Relaxed structures: In5Ga2AlN8

One point defect at a time was put into In5Ga2AlN8: N vacancy (site 7 of 8); Ga vacancy (site 2 of 2). The perfect cell has 48 atoms. Its lattice was held, and the atoms relaxed.

In5Ga2AlN8 (P3m1), relaxed in r2SCAN+D3(BJ):
{"group": "P3m1", "cell": {"a": 3.383, "c": 22.17}, "sites": [["Al", "1c", "2/3", "1/3", 0.7468], ["Ga", "1c", "2/3", "1/3", 0.2563], ["Ga", "1c", "2/3", "1/3", 0.5025], ["In", "1b", "1/3", "2/3", 0.1326], ["In", "1b", "1/3", "2/3", 0.3787], ["In", "1b", "1/3", "2/3", 0.6249], ["In", "1b", "1/3", "2/3", 0.8666], ["In", "1c", "2/3", "1/3", 0.9995], ["N", "1b", "1/3", "2/3", 0.2305], ["N", "1b", "1/3", "2/3", 0.4766], ["N", "1b", "1/3", "2/3", 0.7232], ["N", "1b", "1/3", "2/3", 0.9632], ["N", "1c", "2/3", "1/3", 0.0962], ["N", "1c", "2/3", "1/3", 0.3429], ["N", "1c", "2/3", "1/3", 0.589], ["N", "1c", "2/3", "1/3", 0.8305]]}

A neutral N vacancy (site 7 of 8) in In5Ga2AlN8 (P3m1), 48-atom cell, spin-polarized, relaxed in r2SCAN:
{"group": "P31m", "cell": {"a": 5.879, "c": 22.228}, "sites": [["Al", "3c", 0, 0.6667, 0.2528], ["Ga", "3c", 0, 0.6654, 0.7442], ["Ga", "3c", 0, 0.6669, 0.4975], ["In", "1a", 0, 0, 0.1336], ["In", "1a", 0, 0, 0.375], ["In", "1a", 0, 0, 0.622], ["In", "1a", 0, 0, 0.8663], ["In", "2b", "1/3", "2/3", 0.1316], ["In", "2b", "1/3", "2/3", 0.375], ["In", "2b", "1/3", "2/3", 0.6215], ["In", "2b", "1/3", "2/3", 0.8695], ["In", "3c", 0, 0.6893, 0.002], ["N", "1a", 0, 0, 0.2759], ["N", "1a", 0, 0, 0.5235], ["N", "1a", 0, 0, 0.769], ["N", "2b", "1/3", "2/3", 0.0348], ["N", "2b", "1/3", "2/3", 0.2759], ["N", "2b", "1/3", "2/3", 0.5232], ["N", "2b", "1/3", "2/3", 0.7708], ["N", "3c", 0, 0.666, 0.6574], ["N", "3c", 0, 0.6665, 0.1684], ["N", "3c", 0, 0.6668, 0.4105], ["N", "3c", 0, 0.6698, 0.9049]]}

A neutral N vacancy (site 7 of 8) in In5Ga2AlN8 (P3m1), 48-atom cell, spin-polarized, relaxed in PBEsol:
{"group": "P31m", "cell": {"a": 5.869, "c": 22.197}, "sites": [["Al", "3c", 0, 0.3329, 0.2527], ["Ga", "3c", 0, 0.3332, 0.4976], ["Ga", "3c", 0, 0.3347, 0.7446], ["In", "1a", 0, 0, 0.1326], ["In", "1a", 0, 0, 0.3747], ["In", "1a", 0, 0, 0.622], ["In", "1a", 0, 0, 0.8663], ["In", "2b", "1/3", "2/3", 0.1313], ["In", "2b", "1/3", "2/3", 0.3747], ["In", "2b", "1/3", "2/3", 0.6215], ["In", "2b", "1/3", "2/3", 0.8698], ["In", "3c", 0, 0.3101, 0.0021], ["N", "1a", 0, 0, 0.2759], ["N", "1a", 0, 0, 0.5236], ["N", "1a", 0, 0, 0.7691], ["N", "2b", "1/3", "2/3", 0.0347], ["N", "2b", "1/3", "2/3", 0.2758], ["N", "2b", "1/3", "2/3", 0.5233], ["N", "2b", "1/3", "2/3", 0.7712], ["N", "3c", 0, 0.3298, 0.9052], ["N", "3c", 0, 0.333, 0.168], ["N", "3c", 0, 0.3333, 0.4104], ["N", "3c", 0, 0.3341, 0.6575]]}

A neutral N vacancy (site 7 of 8) in In5Ga2AlN8 (P3m1), 48-atom cell, spin-polarized, relaxed in r2SCAN+D3(BJ):
{"group": "P31m", "cell": {"a": 5.859, "c": 22.17}, "sites": [["Al", "3c", 0, 0.6672, 0.7474], ["Ga", "3c", 0, 0.6653, 0.2556], ["Ga", "3c", 0, 0.6668, 0.5025], ["In", "1a", 0, 0, 0.1337], ["In", "1a", 0, 0, 0.378], ["In", "1a", 0, 0, 0.6252], ["In", "1a", 0, 0, 0.8675], ["In", "2b", "1/3", "2/3", 0.1303], ["In", "2b", "1/3", "2/3", 0.3785], ["In", "2b", "1/3", "2/3", 0.6252], ["In", "2b", "1/3", "2/3", 0.8685], ["In", "3c", 0, 0.6903, 0.9978], ["N", "1a", 0, 0, 0.231], ["N", "1a", 0, 0, 0.4765], ["N", "1a", 0, 0, 0.7241], ["N", "2b", "1/3", "2/3", 0.229], ["N", "2b", "1/3", "2/3", 0.4768], ["N", "2b", "1/3", "2/3", 0.7243], ["N", "2b", "1/3", "2/3", 0.9652], ["N", "3c", 0, 0.6659, 0.3424], ["N", "3c", 0, 0.6667, 0.5895], ["N", "3c", 0, 0.6673, 0.8317], ["N", "3c", 0, 0.6701, 0.0948]]}

A neutral Ga vacancy (site 2 of 2) in In5Ga2AlN8 (P3m1), 48-atom cell, spin-polarized, relaxed in r2SCAN:
{"group": "P31m", "cell": {"a": 5.879, "c": 22.228}, "sites": [["Al", "1a", 0, 0, 0.2529], ["Al", "2b", "1/3", "2/3", 0.2517], ["Ga", "1a", 0, 0, 0.7438], ["Ga", "2b", "1/3", "2/3", 0.4952], ["Ga", "2b", "1/3", "2/3", 0.7453], ["In", "1a", 0, 0, 0.0008], ["In", "2b", "1/3", "2/3", 0.0006], ["In", "3c", 0, 0.3326, 0.8682], ["In", "3c", 0, 0.3327, 0.1329], ["In", "3c", 0, 0.3371, 0.6229], ["In", "3c", 0, 0.3395, 0.3736], ["N", "1a", 0, 0, 0.1691], ["N", "1a", 0, 0, 0.3988], ["N", "1a", 0, 0, 0.6559], ["N", "1a", 0, 0, 0.9045], ["N", "2b", "1/3", "2/3", 0.1682], ["N", "2b", "1/3", "2/3", 0.4095], ["N", "2b", "1/3", "2/3", 0.6598], ["N", "2b", "1/3", "2/3", 0.9041], ["N", "3c", 0, 0.3316, 0.7705], ["N", "3c", 0, 0.3334, 0.0365], ["N", "3c", 0, 0.3355, 0.2751], ["N", "3c", 0, 0.4189, 0.5294]]}

A neutral Ga vacancy (site 2 of 2) in In5Ga2AlN8 (P3m1), 48-atom cell, spin-polarized, relaxed in PBEsol:
{"group": "P31m", "cell": {"a": 5.869, "c": 22.197}, "sites": [["Al", "1a", 0, 0, 0.2539], ["Al", "2b", "1/3", "2/3", 0.252], ["Ga", "1a", 0, 0, 0.7437], ["Ga", "2b", "1/3", "2/3", 0.4957], ["Ga", "2b", "1/3", "2/3", 0.7454], ["In", "1a", 0, 0, 0.0007], ["In", "2b", "1/3", "2/3", 0.0006], ["In", "3c", 0, 0.6599, 0.3736], ["In", "3c", 0, 0.6626, 0.6222], ["In", "3c", 0, 0.6675, 0.8682], ["In", "3c", 0, 0.6677, 0.133], ["N", "1a", 0, 0, 0.1693], ["N", "1a", 0, 0, 0.3961], ["N", "1a", 0, 0, 0.6559], ["N", "1a", 0, 0, 0.9047], ["N", "2b", "1/3", "2/3", 0.168], ["N", "2b", "1/3", "2/3", 0.4095], ["N", "2b", "1/3", "2/3", 0.6599], ["N", "2b", "1/3", "2/3", 0.9043], ["N", "3c", 0, 0.5795, 0.5296], ["N", "3c", 0, 0.6634, 0.2748], ["N", "3c", 0, 0.6666, 0.0366], ["N", "3c", 0, 0.6685, 0.7709]]}

A neutral Ga vacancy (site 2 of 2) in In5Ga2AlN8 (P3m1), 48-atom cell, spin-polarized, relaxed in r2SCAN+D3(BJ):
{"group": "P31m", "cell": {"a": 5.859, "c": 22.17}, "sites": [["Al", "1a", 0, 0, 0.7471], ["Al", "2b", "1/3", "2/3", 0.748], ["Ga", "1a", 0, 0, 0.2561], ["Ga", "2b", "1/3", "2/3", 0.2547], ["Ga", "2b", "1/3", "2/3", 0.5052], ["In", "1a", 0, 0, 0.9992], ["In", "2b", "1/3", "2/3", 0.9995], ["In", "3c", 0, 0.3326, 0.1319], ["In", "3c", 0, 0.3328, 0.8671], ["In", "3c", 0, 0.3367, 0.3773], ["In", "3c", 0, 0.3379, 0.6263], ["N", "1a", 0, 0, 0.0955], ["N", "1a", 0, 0, 0.344], ["N", "1a", 0, 0, 0.5991], ["N", "1a", 0, 0, 0.8309], ["N", "2b", "1/3", "2/3", 0.096], ["N", "2b", "1/3", "2/3", 0.3404], ["N", "2b", "1/3", "2/3", 0.5907], ["N", "2b", "1/3", "2/3", 0.8315], ["N", "3c", 0, 0.3316, 0.2296], ["N", "3c", 0, 0.3335, 0.9634], ["N", "3c", 0, 0.335, 0.7248], ["N", "3c", 0, 0.4167, 0.471]]}
